Trigonal Ga5N2P2Sb from first principles

The starting structure is that of GaP (F-43m), with 1/5 of the P replaced by Sb and 2/5 of the P replaced by N in one ordered arrangement.

The geometry is from r2SCAN (VASP, 520 eV cutoff) under symmetry constraints. Values from PBEsol (VASP) and the machine-learned potential SevenNet-0 follow a separate relaxation.

Computing times, on virtual CPUs of a shared Intel Xeon server
Method | k-points | One run
r2SCAN (VASP) | 9×9×9 | 3.2 min on 8 CPUs
PBEsol (VASP) | 9×9×9 | 5.8 min on 2 CPUs
mBEEF (VASP) | 9×9×9 | 6.1 min on 4 CPUs
HSE06 (VASP) | 8×8×8 | 3.7 h on 16 CPUs
SevenNet-0 | n/a | under 1 s on 1 CPU
One run is the wall time to compute the 10-atom cell from scratch, at fixed geometry with those k-points, plus any analysis of its bands, orbitals and charges, which differs between methods. HSE06 (VASP) takes its exact exchange from every second k-point along each axis.

The formation energy's elemental references include orthorhombic P. The density of states is a broadened average over interpolated bands, and can be 20% or more from the value at the Fermi level itself.

Property | r2SCAN | PBEsol | SevenNet-0
Formation energy (eV/atom) | −0.141 | −0.093 | −0.093
Volume per atom (Å³) | 18.06 | 17.87 | 18.88
Bulk modulus (GPa) | n/a | n/a | 60
Density of states at E_F (states/eV per atom) | 0.16 | 0.21 | n/a

It has no band gap in r2SCAN. With 13×13×13 k-points in place of 9×9×9, r2SCAN gives a density of states at E_F of 0.10 states/eV per atom.

At 0 K, SevenNet-0 finds a vibration that is very soft or unstable.

Trigonal, R3m (No. 160, hexagonal axes), with a = 3.673 Å, c = 46.387 Å
N 3a (0, 0, 0.1539), 3a (0, 0, 0.3469)
P 3a (0, 0, 0.9514), 3a (0, 0, 0.5489)
Ga 3a (0, 0, 0.0022), 3a (0, 0, 0.5994), 3a (0, 0, 0.1964), 3a (0, 0, 0.8106), 3a (0, 0, 0.3883)
Sb 3a (0, 0, 0.7519)